Monoclinic RbVCl6 from first principles

The starting structure is a calculated one from the Alexandria database (agm005733528).

How was it computed?
We optimised the atoms and lattice with plane-wave HSE06 in our DFT code, keeping the symmetry. We then ran SCAN (GPAW) on the result. For comparison we relaxed it with r2SCAN (our DFT code) and the machine-learned potential PET-MAD-S 1.6.

Computing times, on virtual CPUs of a shared AMD EPYC server
Method | k-points | One run
HSE06 (our DFT code) | 5×5×4 | 2 min on 2 CPUs
r2SCAN (our DFT code) | 5×5×4 | 49 s on 1 CPU
SCAN (GPAW) | 5×5×4 | not given
DD-RSH-CAM (our DFT code) | 3×3×2 | 70 s on 1 CPU
PET-MAD-S 1.6 | n/a | under 1 s on 1 CPU
One run is the wall time to compute the 8-atom cell from scratch, at fixed geometry with those k-points, plus any analysis of its bands, orbitals and charges, which differs between methods. One run of DD-RSH-CAM (our DFT code) leaves out the run for its permittivity.

What does the calculation predict?
Property | HSE06 | r2SCAN | PET-MAD-S 1.6 | SCAN
Band gap (eV) | 2.07 | 1.01 | n/a | 1.18
Formation energy (eV/atom) | −1.315 | −1.472 | −1.484 | n/a
Volume per atom (Å³) | 31.79 | 29.32 | 29.06 | n/a
Bulk modulus (GPa) | n/a | n/a | 11 | n/a
Highest TO phonon at Γ (cm⁻¹) | 359 | 348 | 351 | n/a

In HSE06 the gap is nearly direct. The hybrid DD-RSH-CAM in our DFT code disagrees on the band gap, giving 3.79 eV. Local-orbital PBEsol in the program SIESTA disagrees on the volume per atom, giving 25.93 Å³.

What is known of its stability?
At 0 K, HSE06 finds no imaginary vibration at the zone centre, though PBEsol in our DFT code finds almost no stiffness against one strain.

Where are the atoms?
data_RbVCl6
_symmetry_space_group_name_H-M 'C2/m'
_symmetry_Int_Tables_number 12
_cell_length_a 10.069
_cell_length_b 7.56
_cell_length_c 8.118
_cell_angle_alpha 90
_cell_angle_beta 124.61
_cell_angle_gamma 90
loop_
_atom_site_label
_atom_site_fract_x
_atom_site_fract_y
_atom_site_fract_z
Cl1 0.2895 0 0.5203
Cl2 0.3803 0.2117 0.2608
V1 0 0.5 0.5
Rb1 0 0 0

V has 6 Cl at 2.22 to 2.26 Å.